Tetragonal SmCo2Sn2 from first principles

The starting structure is that of EuCu2Sb2 (P4/nmm), with Eu replaced by Sm, Cu replaced by Co, and Sb replaced by Sn.

VASP relaxed the atoms and the lattice in PBE, with PBE PAW potentials (Co, Sn_d, Sm_3), a 520 eV cutoff, Gaussian smearing of 0.1 eV and 6×6×2 k-points along the computed cell's own vectors. The spins are collinear and spin–orbit coupling is left out, so no moment has an orbital part. An atom's moment is the part within a sphere round it, so the atoms' moments needn't add up to the cell's. In a test, such moments on V to Ni lay typically 0.2 to 0.4 μB from measured ordered moments. In a test, a search of spin orders like the one below ended with antiparallel spins for three in four known antiferromagnets, and with parallel ones for seven in eight ferromagnets.

Computing times, on virtual CPUs of a shared server
Method | k-points | Work | Runs | Total CPU time
PBE (VASP) | 6×6×2 | 1 cell of 20 atoms, relaxed | 10 | 10 h
A total includes any relaxation, mostly from another method's geometry, and further runs for band edges, spin states, other properties or references, whose cells and meshes can differ.

The 4f electrons of Sm are frozen in the core, as in Sm³⁺, so no computed moment includes theirs. By Hund's rules the free ion has 0.71 μB, from spin and orbit together, and a crystal's field can lower that. The PBE formation energy is against the pure elements, each relaxed by the same method, and has no fitted corrections. In a test on known compounds, such values lay typically 0.05 eV per atom from measured enthalpies, and over 0.18 in one case of ten. It doesn't show whether the crystal is stable against other compounds.

The crystal is tetragonal (P4/nmm). Its 20-atom cell in fractional coordinates:
a, b, c = 4.457, 4.457, 19.864 Å; α, β, γ = 90°, 90°, 90°
Co 0 0 0
Co 0.5 0.5 0
Co 0.5 0 0.313
Co 0 0.5 0.187
Co 0 0 0.5
Co 0.5 0.5 0.5
Co 0.5 0 0.813
Co 0 0.5 0.687
Sn 0 0 0.25
Sn 0.5 0.5 0.25
Sn 0.5 0 0.4377
Sn 0 0.5 0.0623
Sn 0 0 0.75
Sn 0.5 0.5 0.75
Sn 0.5 0 0.9377
Sn 0 0.5 0.5623
Sm 0.5 0 0.1183
Sm 0 0.5 0.3817
Sm 0.5 0 0.6183
Sm 0 0.5 0.8817

Spin moments in μB, without the 4f electrons of Sm, in the same order of atoms:
PBE: 0.78 0.78 0.10 −0.10 −0.78 −0.78 −0.10 0.10 0.00 0.00 0.02 −0.02 0.00 0.00 −0.02 0.02 0.00 0.00 0.00 0.00

Net spin moment of the 20-atom cell, without the 4f electrons of Sm: PBE gives 0.00 μB
Formation energy: PBE gives −0.304 eV/atom
Volume: PBE gives 19.73 Å³ per atom

In PBE the state given has antiparallel spins that cancel, and no gap or one of under 0.1 eV. Its spins started with sizes of 2.5 μB on some of the Co. The cell was doubled to hold this order. The crystal was first relaxed from a start with parallel spins, and two other patterns of signs were then tried at that geometry. The lower lay 2 meV per atom of Co below the first state, so it was relaxed in its turn and is the one given. The first had parallel spins, with a net moment of 2.77 μB for this cell. So small a difference leaves the true order open. The relaxation kept the symmetry of the atoms and their starting spins. Any distortions of under 0.02 Å were then averaged out.